Relaxed structures: CuIn2

In CuIn2 at 1.5 GPa, every In atom was replaced by Al, Ga or Sn. Each began in the structure of CuIn2, and the atoms and the lattice relaxed at 1.5 GPa within its symmetry.

CuIn2 (Amm2), at 1.5 GPa, relaxed in PBEsol (GPAW):
{"group": "Amm2", "cell": {"a": 4.205, "b": 3.021, "c": 19.614}, "sites": [["Cu", "2a", 0, 0, 0.2415], ["Cu", "2a", 0, 0, 0.6352], ["In", "2a", 0, 0, 0.8599], ["In", "2b", 0.5, 0, 0.0841], ["In", "2b", 0.5, 0, 0.4475], ["In", "2b", 0.5, 0, 0.7318]]}

CuAl2 (Amm2), at 1.5 GPa, relaxed in PBEsol (GPAW):
{"group": "Amm2", "cell": {"a": 3.985, "b": 2.641, "c": 18.196}, "sites": [["Al", "2a", 0, 0, 0.8701], ["Al", "2b", 0.5, 0, 0.0786], ["Al", "2b", 0.5, 0, 0.4459], ["Al", "2b", 0.5, 0, 0.723], ["Cu", "2a", 0, 0, 0.2533], ["Cu", "2a", 0, 0, 0.6291]]}

CuGa2 (Amm2), at 1.5 GPa, relaxed in PBEsol (GPAW) (doubtful):
{"group": "Amm2", "cell": {"a": 4.0, "b": 2.642, "c": 18.206}, "sites": [["Cu", "2a", 0, 0, 0.3717], ["Cu", "2a", 0, 0, 0.7462], ["Ga", "2a", 0, 0, 0.1272], ["Ga", "2b", 0.5, 0, 0.2763], ["Ga", "2b", 0.5, 0, 0.555], ["Ga", "2b", 0.5, 0, 0.9236]]}

CuSn2 (Amm2), at 1.5 GPa, relaxed in PBEsol (GPAW):
{"group": "Amm2", "cell": {"a": 4.038, "b": 3.317, "c": 19.33}, "sites": [["Cu", "2a", 0, 0, 0.3647], ["Cu", "2a", 0, 0, 0.7569], ["Sn", "2a", 0, 0, 0.1389], ["Sn", "2b", 0.5, 0, 0.2696], ["Sn", "2b", 0.5, 0, 0.5518], ["Sn", "2b", 0.5, 0, 0.9182]]}
